CoNiCuAl3 (Amm2)

The starting structure is that of NiAl (Pm-3m), with 1/3 of the Ni replaced by Cu and 1/3 of the Ni replaced by Co in one ordered arrangement.

Structure relaxed by r2SCAN in the program VASP. Relaxed separately: the machine-learned potential SevenNet-l3i5.

Computing times, on virtual CPUs of a shared Intel Xeon server
Method | k-points | One run
r2SCAN (VASP) | 12×9×9 | not given
r2SCAN (GPAW) | 12×9×9 | 7 min on 8 CPUs
SevenNet-l3i5 | n/a | under 1 s on 1 CPU
One run is the wall time to compute the 6-atom cell from scratch, at fixed geometry with those k-points, plus any analysis of its bands, orbitals and charges, which differs between methods.

The properties listed below are for a state with no moment on Co or Ni. The density of states is a broadened average over interpolated bands, and can be 20% or more from the value at the Fermi level itself.

Property | Method and value
Formation energy (eV/atom) | r2SCAN gives −0.495, SevenNet-l3i5 gives −0.523
Volume per atom (Å³) | r2SCAN gives 11.92, SevenNet-l3i5 gives 12.28
Density of states at E_F (states/eV per atom) | r2SCAN gives 0.40

It has no band gap in r2SCAN, and the states at the Fermi level are mainly Co d and Ni d. The force field EAM disagrees on the volume per atom, giving 13.35 Å³.

At 0 K, SevenNet-l3i5 finds almost no stiffness against one strain.

data_CoNiCuAl3
_symmetry_space_group_name_H-M 'Amm2'
_symmetry_Int_Tables_number 38
_cell_length_a 2.846
_cell_length_b 4.083
_cell_length_c 12.307
_cell_angle_alpha 90
_cell_angle_beta 90
_cell_angle_gamma 90
loop_
_atom_site_label
_atom_site_fract_x
_atom_site_fract_y
_atom_site_fract_z
Al1 0.5 0 0.8377
Al2 0.5 0 0.1678
Al3 0.5 0 0.4946
Co1 0 0 0.3318
Ni1 0 0 0.0004
Cu1 0 0 0.6677